Relaxed structures: CsNa2Bi

In CsNa2Bi, every Na atom was replaced by Li, K or Ag. Each began in the structure of CsNa2Bi, and the atoms and the lattice relaxed within its symmetry.

CsNa2Bi (Pmmn), relaxed in LDA (VASP):
{"group": "Pmmn", "origin": 2, "cell": {"a": 5.384, "b": 7.484, "c": 7.457}, "sites": [["Bi", "2b", 0.25, 0.75, 0.7048], ["Cs", "2a", 0.25, 0.25, 0.908], ["Na", "4e", 0.25, 0.0347, 0.39]]}

CsLi2Bi (Pmmn), relaxed in LDA (SIESTA):
{"group": "Pmmn", "origin": 2, "cell": {"a": 4.83, "b": 7.406, "c": 6.913}, "sites": [["Bi", "2b", 0.25, 0.75, 0.6567], ["Cs", "2a", 0.25, 0.25, 0.8914], ["Li", "4e", 0.25, 0.0586, 0.4117]]}

CsK2Bi (Immm), relaxed in r2SCAN (our DFT code):
{"group": "Immm", "cell": {"a": 6.214, "b": 6.215, "c": 8.79}, "sites": [["Bi", "2c", 0, 0, 0.5], ["Cs", "2a", 0, 0, 0], ["K", "4j", 0, 0.5, 0.25]]}

CsK2Bi (started in Immm), relaxed in PBEsol (our DFT code):
{"group": "Fm-3m", "cell": {"a": 8.698}, "sites": [["Bi", "4b", 0, 0, 0.5], ["Cs", "4a", 0, 0, 0], ["K", "8c", 0.25, 0.25, 0.25]]}

CsK2Bi (Immm), relaxed in HSE06 (our DFT code):
{"group": "Immm", "cell": {"a": 6.249, "b": 6.25, "c": 8.838}, "sites": [["Bi", "2b", 0, 0.5, 0.5], ["Cs", "2d", 0, 0.5, 0], ["K", "4i", 0, 0, 0.25]]}

CsK2Bi (Immm), relaxed in LDA (SIESTA):
{"group": "Immm", "cell": {"a": 5.998, "b": 5.998, "c": 8.482}, "sites": [["Bi", "2b", 0, 0.5, 0.5], ["Cs", "2d", 0, 0.5, 0], ["K", "4i", 0, 0, 0.25]]}

CsAg2Bi (Pmmn), relaxed in PBEsol (our DFT code):
{"group": "Pmmn", "origin": 2, "cell": {"a": 4.876, "b": 7.521, "c": 7.241}, "sites": [["Ag", "4e", 0.25, 0.0621, 0.4421], ["Bi", "2b", 0.25, 0.75, 0.6847], ["Cs", "2a", 0.25, 0.25, 0.8915]]}

CsAg2Bi (Pmmn), relaxed in LDA (VASP):
{"group": "Pmmn", "origin": 2, "cell": {"a": 4.816, "b": 7.401, "c": 7.1}, "sites": [["Ag", "4e", 0.25, 0.0618, 0.4414], ["Bi", "2b", 0.25, 0.75, 0.6898], ["Cs", "2a", 0.25, 0.25, 0.8902]]}

CsAg2Bi (Pmmn), relaxed in HSE06 (our DFT code):
{"group": "Pmmn", "origin": 2, "cell": {"a": 4.975, "b": 7.654, "c": 7.41}, "sites": [["Ag", "4e", 0.25, 0.0618, 0.4417], ["Bi", "2b", 0.25, 0.75, 0.68], ["Cs", "2a", 0.25, 0.25, 0.8959]]}

CsAg2Bi (Pmmn), held on the lattice of CsNa2Bi, relaxed in r2SCAN (our DFT code):
{"group": "Pmmn", "origin": 2, "cell": {"a": 5.503, "b": 7.716, "c": 7.767}, "sites": [["Ag", "4e", 0.25, 0.0654, 0.4582], ["Bi", "2b", 0.25, 0.75, 0.6577], ["Cs", "2a", 0.25, 0.25, 0.899]]}

CsAg2Bi (Pmmn), held on the lattice of CsNa2Bi, relaxed in PBEsol (our DFT code):
{"group": "Pmmn", "origin": 2, "cell": {"a": 5.478, "b": 7.529, "c": 7.741}, "sites": [["Ag", "4e", 0.25, 0.0645, 0.4571], ["Bi", "2b", 0.25, 0.75, 0.6587], ["Cs", "2a", 0.25, 0.25, 0.8923]]}

CsAg2Bi (Pmmn), held on the lattice of CsNa2Bi, relaxed in HSE06 (our DFT code):
{"group": "Pmmn", "origin": 2, "cell": {"a": 5.511, "b": 7.661, "c": 7.84}, "sites": [["Ag", "4e", 0.25, 0.062, 0.4543], ["Bi", "2b", 0.25, 0.75, 0.6612], ["Cs", "2a", 0.25, 0.25, 0.9002]]}

CsAg2Bi (Pmmn), held on the lattice of CsNa2Bi, relaxed in LDA (SIESTA):
{"group": "Pmmn", "origin": 2, "cell": {"a": 5.376, "b": 7.523, "c": 7.342}, "sites": [["Ag", "4e", 0.25, 0.0651, 0.4517], ["Bi", "2b", 0.25, 0.75, 0.6696], ["Cs", "2a", 0.25, 0.25, 0.8964]]}
